Relaxed structures: SnGeSi

A uniaxial stress strained SnGeSi along [100]. Positive strain is tensile. Indices refer to the conventional cell of the ordered crystal (Imm2). The atoms and the rest of the lattice relaxed, so that the only stress is the imposed one.

SnGeSi (Imm2), relaxed in r2SCAN (VASP):
{"group": "Imm2", "cell": {"a": 4.13, "b": 4.165, "c": 17.809}, "sites": [["Ge", "2a", 0, 0, 0.1739], ["Ge", "2b", 0, 0.5, 0.5957], ["Si", "2a", 0, 0, 0.8195], ["Si", "2b", 0, 0.5, 0.2483], ["Sn", "2a", 0, 0, 0.5074], ["Sn", "2b", 0, 0.5, 0.9052]]}

SnGeSi (Imm2), relaxed in PBEsol (GPAW):
{"group": "Imm2", "cell": {"a": 4.12, "b": 4.165, "c": 17.753}, "sites": [["Ge", "2a", 0, 0, 0.1742], ["Ge", "2b", 0, 0.5, 0.5955], ["Si", "2a", 0, 0, 0.8196], ["Si", "2b", 0, 0.5, 0.2484], ["Sn", "2a", 0, 0, 0.5074], ["Sn", "2b", 0, 0.5, 0.905]]}

SnGeSi (Imm2), relaxed in LAK (VASP):
{"group": "Imm2", "cell": {"a": 4.19, "b": 4.23, "c": 18.138}, "sites": [["Ge", "2a", 0, 0, 0.1744], ["Ge", "2b", 0, 0.5, 0.5957], ["Si", "2a", 0, 0, 0.8193], ["Si", "2b", 0, 0.5, 0.2489], ["Sn", "2a", 0, 0, 0.507], ["Sn", "2b", 0, 0.5, 0.9047]]}

SnGeSi (Imm2), relaxed in PBE (CP2K):
{"group": "Imm2", "cell": {"a": 4.166, "b": 4.229, "c": 18.071}, "sites": [["Ge", "2a", 0, 0, 0.596], ["Ge", "2b", 0, 0.5, 0.1749], ["Si", "2a", 0, 0, 0.2485], ["Si", "2b", 0, 0.5, 0.8189], ["Sn", "2a", 0, 0, 0.9042], ["Sn", "2b", 0, 0.5, 0.5076]]}

SnGeSi (Imm2), +1% uniaxial strain along [100], relaxed in r2SCAN (VASP):
{"group": "Imm2", "cell": {"a": 4.163, "b": 4.173, "c": 17.742}, "sites": [["Ge", "2a", 0, 0, 0.8263], ["Ge", "2b", 0, 0.5, 0.904], ["Si", "2a", 0, 0, 0.1807], ["Si", "2b", 0, 0.5, 0.2516], ["Sn", "2a", 0, 0, 0.4929], ["Sn", "2b", 0, 0.5, 0.5946]]}

SnGeSi (Imm2), +1% uniaxial strain along [100], relaxed in PBEsol (GPAW):
{"group": "Imm2", "cell": {"a": 4.16, "b": 4.161, "c": 17.682}, "sites": [["Ge", "2a", 0, 0, 0.9042], ["Ge", "2b", 0, 0.5, 0.8261], ["Si", "2a", 0, 0, 0.2514], ["Si", "2b", 0, 0.5, 0.1807], ["Sn", "2a", 0, 0, 0.5947], ["Sn", "2b", 0, 0.5, 0.493]]}

SnGeSi (Imm2), +1% uniaxial strain along [100], relaxed in LAK (VASP):
{"group": "Imm2", "cell": {"a": 4.228, "b": 4.231, "c": 18.081}, "sites": [["Ge", "2a", 0, 0, 0.9041], ["Ge", "2b", 0, 0.5, 0.8257], ["Si", "2a", 0, 0, 0.2509], ["Si", "2b", 0, 0.5, 0.1809], ["Sn", "2a", 0, 0, 0.5951], ["Sn", "2b", 0, 0.5, 0.4932]]}

SnGeSi (Imm2), +1% uniaxial strain along [100], relaxed in PBE (CP2K):
{"group": "Imm2", "cell": {"a": 4.208, "b": 4.223, "c": 17.995}, "sites": [["Ge", "2a", 0, 0, 0.5962], ["Ge", "2b", 0, 0.5, 0.1746], ["Si", "2a", 0, 0, 0.2487], ["Si", "2b", 0, 0.5, 0.8187], ["Sn", "2a", 0, 0, 0.9046], ["Sn", "2b", 0, 0.5, 0.5072]]}

SnGeSi (Imm2), +2% uniaxial strain along [100], relaxed in r2SCAN (VASP):
{"group": "Imm2", "cell": {"a": 4.161, "b": 4.214, "c": 17.675}, "sites": [["Ge", "2a", 0, 0, 0.9038], ["Ge", "2b", 0, 0.5, 0.8264], ["Si", "2a", 0, 0, 0.2514], ["Si", "2b", 0, 0.5, 0.1809], ["Sn", "2a", 0, 0, 0.5943], ["Sn", "2b", 0, 0.5, 0.4932]]}

SnGeSi (Imm2), +2% uniaxial strain along [100], relaxed in PBEsol (GPAW):
{"group": "Imm2", "cell": {"a": 4.156, "b": 4.202, "c": 17.608}, "sites": [["Ge", "2a", 0, 0, 0.8263], ["Ge", "2b", 0, 0.5, 0.9039], ["Si", "2a", 0, 0, 0.181], ["Si", "2b", 0, 0.5, 0.2512], ["Sn", "2a", 0, 0, 0.4933], ["Sn", "2b", 0, 0.5, 0.5944]]}

SnGeSi (Imm2), +2% uniaxial strain along [100], relaxed in LAK (VASP):
{"group": "Imm2", "cell": {"a": 4.227, "b": 4.273, "c": 18.022}, "sites": [["Ge", "2a", 0, 0, 0.9039], ["Ge", "2b", 0, 0.5, 0.8259], ["Si", "2a", 0, 0, 0.2508], ["Si", "2b", 0, 0.5, 0.1811], ["Sn", "2a", 0, 0, 0.5948], ["Sn", "2b", 0, 0.5, 0.4935]]}

SnGeSi (Imm2), +2% uniaxial strain along [100], relaxed in PBE (CP2K):
{"group": "Imm2", "cell": {"a": 4.218, "b": 4.25, "c": 17.923}, "sites": [["Ge", "2a", 0, 0, 0.9036], ["Ge", "2b", 0, 0.5, 0.8256], ["Si", "2a", 0, 0, 0.2511], ["Si", "2b", 0, 0.5, 0.1815], ["Sn", "2a", 0, 0, 0.595], ["Sn", "2b", 0, 0.5, 0.4932]]}

SnGeSi (Imm2), +3% uniaxial strain along [100], relaxed in r2SCAN (VASP):
{"group": "Imm2", "cell": {"a": 4.16, "b": 4.255, "c": 17.605}, "sites": [["Ge", "2a", 0, 0, 0.8266], ["Ge", "2b", 0, 0.5, 0.9035], ["Si", "2a", 0, 0, 0.1812], ["Si", "2b", 0, 0.5, 0.2513], ["Sn", "2a", 0, 0, 0.4934], ["Sn", "2b", 0, 0.5, 0.594]]}

SnGeSi (Imm2), +3% uniaxial strain along [100], relaxed in PBEsol (GPAW):
{"group": "Imm2", "cell": {"a": 4.152, "b": 4.243, "c": 17.534}, "sites": [["Ge", "2a", 0, 0, 0.9035], ["Ge", "2b", 0, 0.5, 0.8265], ["Si", "2a", 0, 0, 0.2509], ["Si", "2b", 0, 0.5, 0.1814], ["Sn", "2a", 0, 0, 0.5941], ["Sn", "2b", 0, 0.5, 0.4936]]}

SnGeSi (Imm2), +3% uniaxial strain along [100], relaxed in LAK (VASP):
{"group": "Imm2", "cell": {"a": 4.226, "b": 4.315, "c": 17.96}, "sites": [["Ge", "2a", 0, 0, 0.9037], ["Ge", "2b", 0, 0.5, 0.826], ["Si", "2a", 0, 0, 0.2508], ["Si", "2b", 0, 0.5, 0.1813], ["Sn", "2a", 0, 0, 0.5946], ["Sn", "2b", 0, 0.5, 0.4937]]}

SnGeSi (Imm2), +3% uniaxial strain along [100], relaxed in PBE (CP2K):
{"group": "Imm2", "cell": {"a": 4.214, "b": 4.291, "c": 17.851}, "sites": [["Ge", "2a", 0, 0, 0.8258], ["Ge", "2b", 0, 0.5, 0.9033], ["Si", "2a", 0, 0, 0.1818], ["Si", "2b", 0, 0.5, 0.2509], ["Sn", "2a", 0, 0, 0.4935], ["Sn", "2b", 0, 0.5, 0.5947]]}

SnGeSi (Imm2), +3% uniaxial strain along [100], other dimensions held, relaxed in r2SCAN (VASP):
{"group": "Imm2", "cell": {"a": 4.166, "b": 4.255, "c": 17.806}, "sites": [["Ge", "2a", 0, 0, 0.8266], ["Ge", "2b", 0, 0.5, 0.9037], ["Si", "2a", 0, 0, 0.181], ["Si", "2b", 0, 0.5, 0.2513], ["Sn", "2a", 0, 0, 0.4934], ["Sn", "2b", 0, 0.5, 0.594]]}

SnGeSi (Imm2), +3% uniaxial strain along [100], other dimensions held, relaxed in PBEsol (GPAW):
{"group": "Imm2", "cell": {"a": 4.165, "b": 4.243, "c": 17.752}, "sites": [["Ge", "2a", 0, 0, 0.9038], ["Ge", "2b", 0, 0.5, 0.8265], ["Si", "2a", 0, 0, 0.251], ["Si", "2b", 0, 0.5, 0.181], ["Sn", "2a", 0, 0, 0.5941], ["Sn", "2b", 0, 0.5, 0.4936]]}

SnGeSi (Imm2), +3% uniaxial strain along [100], other dimensions held, relaxed in LAK (VASP):
{"group": "Imm2", "cell": {"a": 4.229, "b": 4.315, "c": 18.142}, "sites": [["Ge", "2a", 0, 0, 0.9038], ["Ge", "2b", 0, 0.5, 0.826], ["Si", "2a", 0, 0, 0.2507], ["Si", "2b", 0, 0.5, 0.1811], ["Sn", "2a", 0, 0, 0.5946], ["Sn", "2b", 0, 0.5, 0.4937]]}

SnGeSi (Imm2), +3% uniaxial strain along [100], other dimensions held, relaxed in PBE (CP2K):
{"group": "Imm2", "cell": {"a": 4.23, "b": 4.291, "c": 18.07}, "sites": [["Ge", "2a", 0, 0, 0.8258], ["Ge", "2b", 0, 0.5, 0.9035], ["Si", "2a", 0, 0, 0.1815], ["Si", "2b", 0, 0.5, 0.2509], ["Sn", "2a", 0, 0, 0.4934], ["Sn", "2b", 0, 0.5, 0.5948]]}
